Crystal record: Sn2NF4I (Pmmm)

This crystal was built from Sn2NF4Cl (Pmmm; itself made from TiOF2 by substitution) by replacing Cl by I.

Method
Structure relaxed by PBEsol in the program VASP. Relaxed separately: the machine-learned potential PET-MAD-S 1.6.

Computing times, on virtual CPUs of a shared server
Method | k-points | One run
PBEsol (VASP) | 7×9×4 | 2.3 min on 2 CPUs
r2SCAN (VASP) | 7×9×4 | 2.9 min on 4 CPUs
PET-MAD-S 1.6 | n/a | under 1 s on 1 CPU
One run is the wall time to compute the 8-atom cell from scratch, at fixed geometry with those k-points, plus any analysis of its bands, orbitals and charges, which differs between methods.

A machine-learned potential finds that this structure, once disturbed, distorts and gains at least 314 meV per atom. The density of states is a broadened average over interpolated bands, and can be 20% or more from the value at the Fermi level itself. The formation energy's elemental references include the I2 molecule.

Structure
data_Sn2NF4I
_symmetry_space_group_name_H-M 'Pmmm'
_symmetry_Int_Tables_number 47
_cell_length_a 4.036
_cell_length_b 5.311
_cell_length_c 8.472
_cell_angle_alpha 90
_cell_angle_beta 90
_cell_angle_gamma 90
loop_
_atom_site_label
_atom_site_fract_x
_atom_site_fract_y
_atom_site_fract_z
N1 0.5 0 0.5
F1 0 0.5 0.5
F2 0.5 0 0
F3 0 0 0.2474
I1 0 0.5 0
Sn1 0 0 0
Sn2 0 0 0.5

Properties
Method | Formation energy (eV/atom) | Volume per atom (Å³) | Bulk modulus (GPa) | Density of states at E_F (states/eV per atom)
PBEsol | −1.018 | 22.70 | n/a | 0.64
PET-MAD-S 1.6 | −1.078 | 22.77 | 63 | n/a

It has no band gap in PBEsol, and the states at the Fermi level are mainly N p.

Stability
At 0 K, PET-MAD-S 1.6 finds it unstable, with imaginary vibration at the zone centre (down to 313i cm⁻¹).